Crystal record: PbMn2S6 (P-31m)

This crystal was modelled from PbRu2O6 (P-31m) by replacing O by S, then replacing Ru by Mn.

Method
The geometry is from r2SCAN (our DFT code, 500 eV cutoff) under symmetry constraints. Values from the hybrid HSE06 (our DFT code) and PBEsol (our DFT code) follow a separate relaxation.

Computing times, on virtual CPUs of a shared AMD EPYC server
Method | k-points | One run
r2SCAN (our DFT code) | 5×5×7 | 57 s on 1 CPU
r2SCAN (VASP) | 5×5×7 | not given
PBEsol (our DFT code) | 5×5×7 | 53 s on 1 CPU
r2SCAN-L (VASP) | 5×5×7 | not given
r2SCAN (our DFT code, second run) | 5×5×7 | 44 s on 1 CPU
HSE06 (our DFT code) | 5×5×7 | 51 s on 8 CPUs
PBEsol+DMFT (w2dynamics) | 6×6×6 | not given
One run is the wall time to compute the 9-atom cell from scratch, at fixed geometry with those k-points, plus any analysis of its bands, orbitals and charges, which differs between methods. DMFT's k-points and times are for primitive cells, which can have fewer atoms, and one run covers its bands and all the iterations of its loop.

The cell's proportions changed by 26% as it relaxed. r2SCAN tends to overstate a metal's moments. The formation energy's elemental references include antiferromagnetic fcc Mn and the S8 molecule. HSE06 tends to make a metal's bands too wide and its moments too large, so a GGA is often nearer to measurement. Bulk PbMn2S6 was computed with parallel spins. At its relaxed geometry under PBEsol, the lower of two antiparallel starts ends about 95 meV per magnetic atom lower, so the moment, gap and stability given are not the ground state's. That test may not hold for r2SCAN, which finds much larger moments.

Structure
data_PbMn2S6
_symmetry_space_group_name_H-M 'P-31m'
_symmetry_Int_Tables_number 162
_cell_length_a 6.211
_cell_length_b 6.211
_cell_length_c 5.499
_cell_angle_alpha 90
_cell_angle_beta 90
_cell_angle_gamma 120
loop_
_atom_site_label
_atom_site_fract_x
_atom_site_fract_y
_atom_site_fract_z
S1 0 0.39 0.2634
Mn1 0.3333 0.6667 0.5
Pb1 0 0 0

Properties
Formation energy (eV/atom): r2SCAN gives −0.500, HSE06 gives −0.241, PBEsol gives −0.390
Spin moment per atom (μB): r2SCAN gives 0.51, HSE06 gives 0.47, PBEsol gives 0.49
Volume per atom (Å³): r2SCAN gives 20.42, HSE06 gives 20.71, PBEsol gives 19.27
Bulk modulus (GPa): PBEsol gives 60

It has no band gap in r2SCAN, and the states at the Fermi level are mainly S p. It has none in HSE06 either. Dynamical mean-field theory (PBEsol+DMFT in w2dynamics; U = 6 eV and J = 0.76 eV on Mn d; a static U of 3 eV on S p) describes the paramagnet at 600 K. Such results depend on U and J, and some true Mott insulators stay metals. The paramagnet is a bad metal, in which d electrons of Mn scatter too strongly to form quasiparticles, so it has no mass enhancement. It has unscreened d moments of up to 2.5 μB.

Stability
At 0 K, PBEsol finds no imaginary vibration at the zone centre.